Relaxed structures: WSe2

Biaxial strain was applied to WSe2 in the (0001) plane. Positive strain is tensile. The atoms and the rest of the lattice relaxed, so that the only stress is the imposed one.

WSe2 (P63/mmc), relaxed in optB88-vdW (CP2K):
{"group": "P6_3/mmc", "cell": {"a": 3.34, "c": 13.347}, "sites": [["Se", "4f", "1/3", "2/3", 0.6237], ["W", "2c", "1/3", "2/3", 0.25]]}

WSe2 (P63/mmc), +1.5% biaxial strain in the (0001) plane, relaxed in r2SCAN+rVV10 (our DFT code):
{"group": "P6_3/mmc", "cell": {"a": 3.349, "c": 13.063}, "sites": [["Se", "4f", "1/3", "2/3", 0.6238], ["W", "2c", "1/3", "2/3", 0.25]]}

WSe2 (P63/mmc), +1.5% biaxial strain in the (0001) plane, relaxed in rVV10 (VASP):
{"group": "P6_3/mmc", "cell": {"a": 3.41, "c": 13.112}, "sites": [["Se", "4f", "1/3", "2/3", 0.6217], ["W", "2c", "1/3", "2/3", 0.25]]}

WSe2 (P63/mmc), +1.5% biaxial strain in the (0001) plane, relaxed in optB88-vdW (CP2K):
{"group": "P6_3/mmc", "cell": {"a": 3.39, "c": 13.248}, "sites": [["Se", "4f", "1/3", "2/3", 0.6241], ["W", "2c", "1/3", "2/3", 0.25]]}

WSe2 (P63/mmc), +3% biaxial strain in the (0001) plane, relaxed in r2SCAN+rVV10 (our DFT code):
{"group": "P6_3/mmc", "cell": {"a": 3.399, "c": 12.979}, "sites": [["Se", "4f", "1/3", "2/3", 0.6243], ["W", "2c", "1/3", "2/3", 0.25]]}

WSe2 (P63/mmc), +3% biaxial strain in the (0001) plane, relaxed in rVV10 (VASP):
{"group": "P6_3/mmc", "cell": {"a": 3.46, "c": 13.019}, "sites": [["Se", "4f", "1/3", "2/3", 0.6221], ["W", "2c", "1/3", "2/3", 0.25]]}

WSe2 (P63/mmc), +3% biaxial strain in the (0001) plane, relaxed in optB88-vdW (CP2K):
{"group": "P6_3/mmc", "cell": {"a": 3.441, "c": 13.155}, "sites": [["Se", "4f", "1/3", "2/3", 0.6244], ["W", "2c", "1/3", "2/3", 0.25]]}

WSe2 (P63/mmc), +4.5% biaxial strain in the (0001) plane, relaxed in r2SCAN+rVV10 (our DFT code):
{"group": "P6_3/mmc", "cell": {"a": 3.448, "c": 12.897}, "sites": [["Se", "4f", "1/3", "2/3", 0.6247], ["W", "2c", "1/3", "2/3", 0.25]]}

WSe2 (P63/mmc), +4.5% biaxial strain in the (0001) plane, relaxed in rVV10 (VASP):
{"group": "P6_3/mmc", "cell": {"a": 3.511, "c": 12.929}, "sites": [["Se", "4f", "1/3", "2/3", 0.6225], ["W", "2c", "1/3", "2/3", 0.25]]}

WSe2 (P63/mmc), +4.5% biaxial strain in the (0001) plane, relaxed in optB88-vdW (CP2K):
{"group": "P6_3/mmc", "cell": {"a": 3.491, "c": 13.066}, "sites": [["Se", "4f", "1/3", "2/3", 0.6248], ["W", "2c", "1/3", "2/3", 0.25]]}

WSe2 (P63/mmc), +4.5% biaxial strain in the (0001) plane, other dimensions held, relaxed in r2SCAN+rVV10 (our DFT code):
{"group": "P6_3/mmc", "cell": {"a": 3.448, "c": 13.15}, "sites": [["Se", "4f", "1/3", "2/3", 0.627], ["W", "2c", "1/3", "2/3", 0.25]]}

WSe2 (P63/mmc), +4.5% biaxial strain in the (0001) plane, other dimensions held, relaxed in rVV10 (VASP):
{"group": "P6_3/mmc", "cell": {"a": 3.511, "c": 13.211}, "sites": [["Se", "4f", "1/3", "2/3", 0.6249], ["W", "2c", "1/3", "2/3", 0.25]]}

WSe2 (P63/mmc), +4.5% biaxial strain in the (0001) plane, other dimensions held, relaxed in optB88-vdW (CP2K):
{"group": "P6_3/mmc", "cell": {"a": 3.491, "c": 13.346}, "sites": [["Se", "4f", "1/3", "2/3", 0.6272], ["W", "2c", "1/3", "2/3", 0.25]]}
